Computed properties of AlGaS3 (R3m)

This crystal was built from InGaTe3 (R3m; itself made from In2Te3 by substitution) by replacing Te by S, then replacing In by Al.

How was it computed?
Structure relaxed by HSE06+D3 in the program VASP. Relaxed separately: r2SCAN+D3(BJ) (VASP).

Computing times, on virtual CPUs of a shared AMD EPYC server
Method | k-points | One run
HSE06+D3 (VASP) | 5×5×5 | 3.8 min on 16 CPUs
r2SCAN+D3(BJ) (VASP) | 8×8×8 | 2.2 min on 1 CPU
r2SCAN+rVV10 (VASP) | 8×8×8 | 4.1 min on 1 CPU
r2SCAN0 (VASP) | 5×5×5 | 2.6 min on 16 CPUs
RPA@r2SCAN (VASP) | n/a | 62 min on 16 CPUs
One run is the wall time to compute the 5-atom cell from scratch, at fixed geometry with those k-points, plus any analysis of its bands, orbitals and charges, which differs between methods. Semilocal runs correct the energies, forces and stresses of HSE06+D3 (VASP) for a coarse k-mesh, and a single run's time leaves them out. The RPA's time for a cell covers about twenty starts of its program, on the primitive cell and several k-meshes, which count as one run.

A machine-learned potential finds that this structure, once disturbed, distorts and gains at least 82 meV per atom. The formation energy's elemental references include the S8 molecule. HSE06+D3 (VASP): In tests on layered crystals, this functional mostly had a layer's own lattice within 1%, but put the layers 2 to 3% too far apart. The HSE06+D3 k-mesh is coarse, which can put its gap about 0.05 eV off.

What does the calculation predict?
Method | Band gap (eV) | Formation energy (eV/atom) | Volume per atom (Å³) | Harmonic-mean electron mass (m_e)
HSE06+D3 | 1.47 | n/a | 18.59 | 0.319
r2SCAN+D3(BJ) | 0.85 | −0.986 | 18.43 | 0.314

In HSE06+D3 the gap is indirect; the valence edge is mainly S p. r2SCAN0 typically makes a semiconductor's gap 0.7 eV too wide. The hybrid r2SCAN0 in the program VASP disagrees on the band gap, giving 2.37 eV. Rev-vdW-DF2 in the program VASP disagrees on the band gap, giving 0.40 eV.

What is known of its stability?
At 0 K, the machine-learned potential PET-OMAD-S+D3(BJ) finds it unstable, with imaginary vibration at the zone centre (down to 126i cm⁻¹). The RPA's numerical error is about 5 meV per atom in a crystal with a clear gap and 15 in one without, or at times three times that, so it doesn't resolve smaller differences. In RPA@r2SCAN (VASP), at the HSE06+D3 geometry, this crystal's formation energy from the elements is −1.067 eV/atom.

Where are the atoms?
data_AlGaS3
_symmetry_space_group_name_H-M 'R3m'
_symmetry_Int_Tables_number 160
_cell_length_a 3.489
_cell_length_b 3.489
_cell_length_c 26.46
_cell_angle_alpha 90
_cell_angle_beta 90
_cell_angle_gamma 120
loop_
_atom_site_label
_atom_site_fract_x
_atom_site_fract_y
_atom_site_fract_z
Ga1 0 0 0.6028
Al1 0 0 0.3966
S1 0 0 0.7718
S2 0 0 0.227
S3 0 0 0.0018